CuSnAsSb (R3m)

This crystal was modelled from ZnSnAsSb (R3m) by replacing Zn by Cu.

How was it computed?
r2SCAN: meta-GGA DFT (our DFT code), gave the structure
PBEsol: plane-wave DFT (our DFT code), relaxed for itself

Computing times, on virtual CPUs of a shared AMD EPYC server
Method | k-points | One run
r2SCAN (our DFT code) | 11×11×11 | 98 s on 1 CPU
r2SCAN (VASP) | 11×11×11 | not given
PBEsol (our DFT code) | 11×11×11 | 1.8 min on 1 CPU
revTPSS (VASP) | 11×11×11 | not given
TM (VASP) | 11×11×11 | not given
HSE06 (VASP) | 10×10×10 | not given
One run is the wall time to compute the 4-atom cell from scratch, at fixed geometry with those k-points, plus any analysis of its bands, orbitals and charges, which differs between methods. HSE06 (VASP) takes its exact exchange from every second k-point along each axis.

The plasma energy is the unscreened one, from the bands' slopes on the Fermi surface, which was sampled on a fine grid of its own, and not on the k-mesh. It is not the plasmon's energy, which is shifted by transitions between bands. Among metals that have been measured, Drude fits to optical data mostly come within 10% of such values for simple and noble metals. They are up to about 40% lower for transition metals and their compounds, and lower still for strongly correlated ones. The mean over directions is a root mean square. The product ρλ of resistivity and mean free path follows from the Fermi surface alone, which was sampled on a fine grid of its own, and not on the k-mesh. It assumes one mean free path λ for all electrons, and gives neither ρ nor λ by itself. The smaller it is, the less resistivity a thin film's or wire's surfaces add. As a guide to real films it is rough: among metals that have been measured, fits to resistivity against thickness match it for some, and are larger for most, at times tenfold. The mean over directions is a harmonic one.

Where are the atoms?
Trigonal, R3m (No. 160, hexagonal axes), with a = 4.152 Å, c = 21.232 Å
Cu 3a (0, 0, 0.0030)
As 3a (0, 0, 0.6514)
Sn 3a (0, 0, 0.5291)
Sb 3a (0, 0, 0.1271)

What does the calculation predict?
Property | Method and value
Formation energy (eV/atom) | r2SCAN gives 0.088, PBEsol gives 0.133
Volume per atom (Å³) | r2SCAN gives 26.41, PBEsol gives 25.64
Drude plasma energy (mean over directions), in eV | PBEsol gives 4.12
Resistivity times mean free path, ρλ (mean over directions), in 10⁻¹⁶ Ω m² | PBEsol gives 18.2

It has no band gap in r2SCAN. It has none in HSE06 either.

What is known of its stability?
At 0 K, PBEsol finds no imaginary vibration in a supercell of 256 atoms. In r2SCAN it is unstable against its elements.